Relaxed structures: CH3BCl5NSi

In CH3BCl5NSi, every C atom was replaced by Ge, Sn or Pb. Each began in the structure of CH3BCl5NSi, and the atoms and the lattice relaxed within its symmetry.

CH3BCl5NSi (P21/m), relaxed in r2SCAN+D3(BJ) (our DFT code):
{"group": "P2_1/m", "cell": {"a": 7.114, "b": 6.792, "c": 8.917, "beta": 94.94}, "sites": [["B", "2e", 0.4035, 0.25, 0.5648], ["C", "2e", 0.3448, 0.75, 0.2254], ["Cl", "2e", 0.168, 0.25, 0.4855], ["Cl", "2e", 0.3988, 0.25, 0.063], ["Cl", "2e", 0.4185, 0.75, 0.5619], ["Cl", "4f", 0.1146, 0.0064, 0.8234], ["H", "2e", 0.326, 0.75, 0.1034], ["H", "4f", 0.2774, 0.6196, 0.267], ["N", "2e", 0.4516, 0.25, 0.7214], ["Si", "2e", 0.2799, 0.25, 0.8471]]}

CH3BCl5NSi (P21/m), relaxed in rVV10 (our DFT code):
{"group": "P2_1/m", "cell": {"a": 7.066, "b": 6.762, "c": 8.868, "beta": 94.91}, "sites": [["B", "2e", 0.4035, 0.25, 0.5621], ["C", "2e", 0.3419, 0.75, 0.2245], ["Cl", "2e", 0.1648, 0.25, 0.4813], ["Cl", "2e", 0.3974, 0.25, 0.0678], ["Cl", "2e", 0.4151, 0.75, 0.5656], ["Cl", "4f", 0.1096, 0.0025, 0.8236], ["H", "2e", 0.324, 0.75, 0.1009], ["H", "4f", 0.2731, 0.618, 0.2661], ["N", "2e", 0.4519, 0.25, 0.7204], ["Si", "2e", 0.2774, 0.25, 0.848]]}

CH3BCl5NSi (P21/m), relaxed in r2SCAN+rVV10 (our DFT code):
{"group": "P2_1/m", "cell": {"a": 7.075, "b": 6.739, "c": 8.886, "beta": 94.87}, "sites": [["B", "2e", 0.4033, 0.25, 0.5644], ["C", "2e", 0.3428, 0.75, 0.2257], ["Cl", "2e", 0.1662, 0.25, 0.4854], ["Cl", "2e", 0.3995, 0.25, 0.0647], ["Cl", "2e", 0.4179, 0.75, 0.5632], ["Cl", "4f", 0.1137, 0.0045, 0.8243], ["H", "2e", 0.3235, 0.75, 0.1031], ["H", "4f", 0.2753, 0.6183, 0.2678], ["N", "2e", 0.4522, 0.25, 0.7215], ["Si", "2e", 0.28, 0.25, 0.8479]]}

CH3BCl5NSi (P21/m), relaxed in LDA (CP2K):
{"group": "P2_1/m", "cell": {"a": 6.934, "b": 6.535, "c": 8.641, "beta": 95.2}, "sites": [["B", "2e", 0.4056, 0.25, 0.561], ["C", "2e", 0.3358, 0.75, 0.2226], ["Cl", "2e", 0.1637, 0.25, 0.482], ["Cl", "2e", 0.4039, 0.25, 0.0721], ["Cl", "2e", 0.4123, 0.75, 0.5679], ["Cl", "4f", 0.1109, 0.5016, 0.8249], ["H", "2e", 0.3154, 0.75, 0.0953], ["H", "4f", 0.265, 0.6134, 0.2652], ["N", "2e", 0.4575, 0.25, 0.7222], ["Si", "2e", 0.2814, 0.25, 0.85]]}

GeH3BCl5NSi (P21/m), relaxed in rVV10 (our DFT code):
{"group": "P2_1/m", "cell": {"a": 7.492, "b": 6.835, "c": 9.135, "beta": 92.52}, "sites": [["B", "2e", 0.3817, 0.25, 0.5637], ["Cl", "2e", 0.1533, 0.25, 0.4995], ["Cl", "2e", 0.3974, 0.25, 0.0567], ["Cl", "2e", 0.4579, 0.75, 0.5764], ["Cl", "4f", 0.1232, 0.0042, 0.8338], ["Ge", "2e", 0.3044, 0.75, 0.2441], ["H", "2e", 0.2795, 0.75, 0.0772], ["H", "4f", 0.239, 0.5623, 0.3153], ["N", "2e", 0.4367, 0.25, 0.7135], ["Si", "2e", 0.2816, 0.25, 0.8478]]}

GeH3BCl5NSi (P21/m), relaxed in r2SCAN+rVV10 (our DFT code):
{"group": "P2_1/m", "cell": {"a": 7.462, "b": 6.828, "c": 9.186, "beta": 92.57}, "sites": [["B", "2e", 0.381, 0.25, 0.5669], ["Cl", "2e", 0.1528, 0.25, 0.5056], ["Cl", "2e", 0.4004, 0.25, 0.0531], ["Cl", "2e", 0.4609, 0.75, 0.5726], ["Cl", "4f", 0.1265, 0.0066, 0.8345], ["Ge", "2e", 0.307, 0.75, 0.2461], ["H", "2e", 0.2782, 0.75, 0.0822], ["H", "4f", 0.2417, 0.5645, 0.3165], ["N", "2e", 0.4377, 0.25, 0.7151], ["Si", "2e", 0.2838, 0.25, 0.8479]]}

GeH3BCl5NSi (P21/m), relaxed in LDA (CP2K):
{"group": "P2_1/m", "cell": {"a": 7.311, "b": 6.59, "c": 8.924, "beta": 92.86}, "sites": [["B", "2e", 0.3847, 0.25, 0.5633], ["Cl", "2e", 0.1521, 0.25, 0.5014], ["Cl", "2e", 0.406, 0.25, 0.0613], ["Cl", "2e", 0.4543, 0.75, 0.5781], ["Cl", "4f", 0.1252, 0.5, 0.8361], ["Ge", "2e", 0.2979, 0.75, 0.2434], ["H", "2e", 0.2714, 0.75, 0.0756], ["H", "4f", 0.2339, 0.5589, 0.3163], ["N", "2e", 0.4435, 0.25, 0.7156], ["Si", "2e", 0.2874, 0.25, 0.8507]]}

SnH3BCl5NSi (P21/m), relaxed in rVV10 (our DFT code):
{"group": "P2_1/m", "cell": {"a": 7.69, "b": 6.924, "c": 9.362, "beta": 91.43}, "sites": [["B", "2e", 0.3771, 0.25, 0.5714], ["Cl", "2e", 0.1533, 0.25, 0.5141], ["Cl", "2e", 0.4001, 0.25, 0.0512], ["Cl", "2e", 0.4697, 0.75, 0.5707], ["Cl", "4f", 0.1287, 0.0077, 0.8409], ["H", "2e", 0.2625, 0.75, 0.0657], ["H", "4f", 0.2249, 0.5402, 0.3288], ["N", "2e", 0.4327, 0.25, 0.7156], ["Si", "2e", 0.2846, 0.25, 0.8497], ["Sn", "2e", 0.2855, 0.75, 0.2477]]}

SnH3BCl5NSi (P21/m), relaxed in r2SCAN+rVV10 (our DFT code):
{"group": "P2_1/m", "cell": {"a": 7.665, "b": 6.931, "c": 9.419, "beta": 91.62}, "sites": [["B", "2e", 0.3755, 0.25, 0.5745], ["Cl", "2e", 0.1524, 0.25, 0.5185], ["Cl", "2e", 0.3999, 0.25, 0.0472], ["Cl", "2e", 0.4727, 0.75, 0.566], ["Cl", "4f", 0.1297, 0.0105, 0.8402], ["H", "2e", 0.2628, 0.75, 0.0696], ["H", "4f", 0.23, 0.5426, 0.328], ["N", "2e", 0.4319, 0.25, 0.7173], ["Si", "2e", 0.2843, 0.25, 0.849], ["Sn", "2e", 0.2903, 0.75, 0.2484]]}

SnH3BCl5NSi (P21/m), relaxed in LDA (CP2K):
{"group": "P2_1/m", "cell": {"a": 7.486, "b": 6.675, "c": 9.219, "beta": 91.12}, "sites": [["B", "2e", 0.3832, 0.25, 0.5736], ["Cl", "2e", 0.1543, 0.25, 0.5231], ["Cl", "2e", 0.4133, 0.25, 0.0547], ["Cl", "2e", 0.4656, 0.75, 0.5719], ["Cl", "4f", 0.1353, 0.0035, 0.8465], ["H", "2e", 0.2496, 0.75, 0.0702], ["H", "4f", 0.2151, 0.5382, 0.3327], ["N", "2e", 0.4438, 0.25, 0.7182], ["Si", "2e", 0.295, 0.25, 0.8541], ["Sn", "2e", 0.2748, 0.75, 0.25]]}

PbH3BCl5NSi (P21/m), relaxed in rVV10 (our DFT code):
{"group": "P2_1/m", "cell": {"a": 7.75, "b": 6.925, "c": 9.379, "beta": 91.22}, "sites": [["B", "2e", 0.3759, 0.25, 0.5707], ["Cl", "2e", 0.1529, 0.25, 0.5113], ["Cl", "2e", 0.3968, 0.25, 0.0491], ["Cl", "2e", 0.4722, 0.75, 0.572], ["Cl", "4f", 0.1261, 0.008, 0.8407], ["H", "2e", 0.2656, 0.75, 0.0581], ["H", "4f", 0.2264, 0.5309, 0.3325], ["N", "2e", 0.4282, 0.25, 0.714], ["Pb", "2e", 0.2724, 0.75, 0.2459], ["Si", "2e", 0.2832, 0.25, 0.8476]]}

PbH3BCl5NSi (P21/m), relaxed in r2SCAN+rVV10 (our DFT code):
{"group": "P2_1/m", "cell": {"a": 7.691, "b": 6.924, "c": 9.465, "beta": 91.35}, "sites": [["B", "2e", 0.3757, 0.25, 0.5751], ["Cl", "2e", 0.1521, 0.25, 0.5186], ["Cl", "2e", 0.4011, 0.25, 0.0448], ["Cl", "2e", 0.4747, 0.75, 0.5668], ["Cl", "4f", 0.1295, 0.0108, 0.8416], ["H", "2e", 0.2614, 0.75, 0.0646], ["H", "4f", 0.2289, 0.5341, 0.333], ["N", "2e", 0.4304, 0.25, 0.7162], ["Pb", "2e", 0.2735, 0.75, 0.248], ["Si", "2e", 0.2859, 0.25, 0.8477]]}

PbH3BCl5NSi (P21/m), relaxed in LDA (CP2K):
{"group": "P2_1/m", "cell": {"a": 7.517, "b": 6.671, "c": 9.236, "beta": 91.01}, "sites": [["B", "2e", 0.3825, 0.25, 0.5731], ["Cl", "2e", 0.1535, 0.25, 0.522], ["Cl", "2e", 0.4137, 0.25, 0.0533], ["Cl", "2e", 0.4682, 0.75, 0.5733], ["Cl", "4f", 0.1351, 0.0037, 0.8472], ["H", "2e", 0.2494, 0.75, 0.0658], ["H", "4f", 0.2144, 0.532, 0.3366], ["N", "2e", 0.4416, 0.25, 0.7169], ["Pb", "2e", 0.2647, 0.75, 0.2498], ["Si", "2e", 0.2958, 0.25, 0.8531]]}
